Relaxed structures: HfNb2TiO8

Biaxial strain was applied to HfNb2TiO8 in the (010) plane. Positive strain is tensile. Indices refer to the conventional cell of the ordered crystal (Cmm2). On the tetragonal axes of the simpler crystal in which Ti and Hf aren't told apart, (010) is of the type {110}. The atoms and the rest of the lattice relaxed, so that the only stress is the imposed one.

HfNb2TiO8 (Cmm2), +1.5% biaxial strain in the (010) plane, spin-polarized, relaxed in PBEsol (VASP):
{"group": "Cmm2", "cell": {"a": 6.696, "b": 6.832, "c": 6.218}, "sites": [["Hf", "2b", 0, 0.5, 0.2512], ["Nb", "2a", 0, 0, 0.9971], ["Nb", "2b", 0, 0.5, 0.7434], ["O", "4d", 0.191, 0, 0.2502], ["O", "4d", 0.1974, 0, 0.7528], ["O", "4e", 0, 0.3009, 0.5071], ["O", "4e", 0, 0.3012, 0.9929], ["Ti", "2a", 0, 0, 0.5023]]}

HfNb2TiO8 (Cmm2), +3% biaxial strain in the (010) plane, spin-polarized, relaxed in PBEsol (VASP):
{"group": "Cmm2", "cell": {"a": 6.657, "b": 6.933, "c": 6.31}, "sites": [["Hf", "2b", 0, 0.5, 0.2491], ["Nb", "2a", 0, 0, 0.9969], ["Nb", "2b", 0, 0.5, 0.7413], ["O", "4d", 0.1895, 0, 0.2502], ["O", "4d", 0.1965, 0, 0.7539], ["O", "4e", 0, 0.3024, 0.9932], ["O", "4e", 0, 0.3042, 0.5078], ["Ti", "2a", 0, 0, 0.5026]]}

HfNb2TiO8 (Cmm2), +4.5% biaxial strain in the (010) plane, spin-polarized, relaxed in PBEsol (VASP):
{"group": "Cmm2", "cell": {"a": 6.603, "b": 7.034, "c": 6.402}, "sites": [["Hf", "2b", 0, 0.5, 0.2311], ["Nb", "2a", 0, 0, 0.9972], ["Nb", "2b", 0, 0.5, 0.7238], ["O", "4d", 0.1883, 0, 0.2543], ["O", "4d", 0.1995, 0, 0.7615], ["O", "4e", 0, 0.3016, 0.9965], ["O", "4e", 0, 0.3047, 0.5101], ["Ti", "2a", 0, 0, 0.5033]]}

HfNb2TiO8 (Cmm2), +4.5% biaxial strain in the (010) plane, other dimensions held, spin-polarized, relaxed in PBEsol (VASP):
{"group": "Cmm2", "cell": {"a": 6.736, "b": 7.034, "c": 6.402}, "sites": [["Hf", "2b", 0, 0.5, 0.2368], ["Nb", "2a", 0, 0, 0.9947], ["Nb", "2b", 0, 0.5, 0.7304], ["O", "4d", 0.1889, 0, 0.2503], ["O", "4d", 0.1993, 0, 0.7621], ["O", "4e", 0, 0.3029, 0.9964], ["O", "4e", 0, 0.3061, 0.5103], ["Ti", "2a", 0, 0, 0.4999]]}
